Relaxed structures: YScGe2O7

In YScGe2O7, every Y atom was replaced by Al, In or Lu. Each began in the structure of YScGe2O7, and the atoms and the lattice relaxed within its symmetry.

YScGe2O7 (C2), relaxed in r2SCAN+rVV10:
{"group": "C2", "cell": {"a": 6.819, "b": 8.772, "c": 4.868, "beta": 101.27}, "sites": [["Ge", "4c", 0.2287, 0.2935, 0.4155], ["O", "2b", 0, 0.2333, 0.5], ["O", "4c", 0.1022, 0.8016, 0.2675], ["O", "4c", 0.2143, 0.4604, 0.2182], ["O", "4c", 0.2367, 0.6362, 0.7909], ["Sc", "2a", 0, 0.6098, 0], ["Y", "2a", 0, 0.0034, 0]]}

AlScGe2O7 (C2), relaxed in r2SCAN+rVV10:
{"group": "C2", "cell": {"a": 6.341, "b": 8.304, "c": 4.774, "beta": 101.2}, "sites": [["Al", "2a", 0, 0.972, 0], ["Ge", "4c", 0.2335, 0.2935, 0.4092], ["O", "2b", 0, 0.373, 0.5], ["O", "4c", 0.0919, 0.7831, 0.2584], ["O", "4c", 0.2, 0.1159, 0.2155], ["O", "4c", 0.2317, 0.9575, 0.8103], ["Sc", "2a", 0, 0.5849, 0]]}

LuScGe2O7 (C2), relaxed in r2SCAN+rVV10:
{"group": "C2", "cell": {"a": 6.725, "b": 8.756, "c": 4.887, "beta": 101.83}, "sites": [["Ge", "4c", 0.2308, 0.2939, 0.4113], ["Lu", "2a", 0, 0.9978, 0], ["O", "2b", 0, 0.2423, 0.5], ["O", "4c", 0.0974, 0.8011, 0.2692], ["O", "4c", 0.2208, 0.461, 0.2144], ["O", "4c", 0.2427, 0.6341, 0.7936], ["Sc", "2a", 0, 0.6095, 0]]}

InScGe2O7 (C2), held on the lattice of YScGe2O7, relaxed in r2SCAN+rVV10:
{"group": "C2", "cell": {"a": 6.819, "b": 8.772, "c": 4.868, "beta": 101.27}, "sites": [["Ge", "4c", 0.2321, 0.2944, 0.4106], ["In", "2a", 0, 0.9932, 0], ["O", "2b", 0, 0.2669, 0.5], ["O", "4c", 0.0946, 0.7958, 0.2695], ["O", "4c", 0.2285, 0.4612, 0.2106], ["O", "4c", 0.2477, 0.1306, 0.2051], ["Sc", "2a", 0, 0.6056, 0]]}
